Computed properties of Fe2SnGe (P-6m2)

The starting structure is that of FeGe (P6/mmm), with half of the Ge replaced by Sn in one ordered arrangement.

Method
Structure relaxed by PBEsol in the program GPAW. Relaxed separately: the machine-learned potential PET-OMat-S.

Computing times, on virtual CPUs of a shared server
Method | k-points | One run
PBEsol (GPAW) | 7×7×4 | 2.3 min on 8 CPUs
PET-OMat-S | n/a | under 1 s on 1 CPU
One run is the wall time to compute the 12-atom cell from scratch, at fixed geometry with those k-points, plus any analysis of its bands, orbitals and charges, which differs between methods.

The density of states is a broadened average over interpolated bands, and can be 20% or more from the value at the Fermi level itself. Bulk Fe2SnGe was computed with parallel spins. At its relaxed geometry under PBEsol, one antiparallel start ends about 145 meV per magnetic atom higher, and no other order was tried.

Properties
Property | PBEsol | PET-OMat-S
Formation energy (eV/atom) | −0.088 | −0.034
Bulk modulus (GPa) | n/a | 98
Density of states within 0.4 eV of E_F (states/eV per atom) | 0.82 | n/a

Stability
At 0 K, PET-OMat-S finds no imaginary vibration in a supercell of 48 atoms.

Structure
data_Fe2SnGe
_symmetry_space_group_name_H-M 'P-6m2'
_symmetry_Int_Tables_number 187
_cell_length_a 4.991
_cell_length_b 4.991
_cell_length_c 8.701
_cell_angle_alpha 90
_cell_angle_beta 90
_cell_angle_gamma 120
loop_
_atom_site_label
_atom_site_fract_x
_atom_site_fract_y
_atom_site_fract_z
Fe1 0.005 0.5025 0.257
Ge1 0 0 0.2571
Ge2 0.3333 0.6667 0.5
Sn1 0.3333 0.6667 0
Sn2 0.6667 0.3333 0
Sn3 0.6667 0.3333 0.5